Crystal record: Zr5NiSb3 (P63/mcm)

The starting structure is Materials Project mp-1106076.

Method
VASP relaxed the atoms and the lattice in PBE, with PBE PAW potentials (Ni_pv, Zr_sv, Sb), a 520 eV cutoff, Gaussian smearing of 0.1 eV and 4×4×5 k-points along the computed cell's own vectors. The spins are collinear and spin–orbit coupling is left out, so no moment has an orbital part. An atom's moment is the part within a sphere round it, so the atoms' moments needn't add up to the cell's.

Computing times, on virtual CPUs of a shared server
Method | k-points | Work | Runs | Total CPU time
PBE (VASP) | 4×4×5 | 1 cell of 18 atoms, relaxed | 4 | 1.7 h
A total includes any relaxation, mostly from another method's geometry, and further runs for band edges, spin states, other properties or references, whose cells and meshes can differ.

The PBE formation energy is against the pure elements, each relaxed by the same method, and has no fitted corrections. In a test on known compounds, such values lay typically 0.05 eV per atom from measured enthalpies, and over 0.18 in one case of ten. It doesn't show whether the crystal is stable against other compounds.

Results
Property | Method and value
Net spin moment of the 18-atom cell | PBE gives 0.00 μB
Formation energy | PBE gives −0.725 eV/atom
Volume | PBE gives 20.79 Å³ per atom

In PBE the state given has no atom with a moment of 0.1 μB or more, and no gap or one of under 0.1 eV. Its spins started with sizes of 1.5 μB on Ni. The crystal was first relaxed from a start with parallel spins, and one other pattern of signs was then tried at that geometry. That ended with much the same moments as the first. An order that wasn't tried may lie lower. The relaxation kept the symmetry of the atoms and their starting spins. Any distortions of under 0.02 Å were then averaged out.

Structure
The crystal is hexagonal, P63/mcm (No. 193), with a = 8.620 Å, c = 5.815 Å. These and the sites are of the conventional cell, and the computed one has 18 atoms.

Element | Site | Position | Spin moment in PBE (μB)
Ni | 2b | 0, 0, 0 | 0.00
Zr | 6g | 0, 0.7433, 1/4 | 0.00
Zr | 4d | 1/3, 2/3, 0 | 0.00
Sb | 6g | 0, 0.3883, 1/4 | 0.00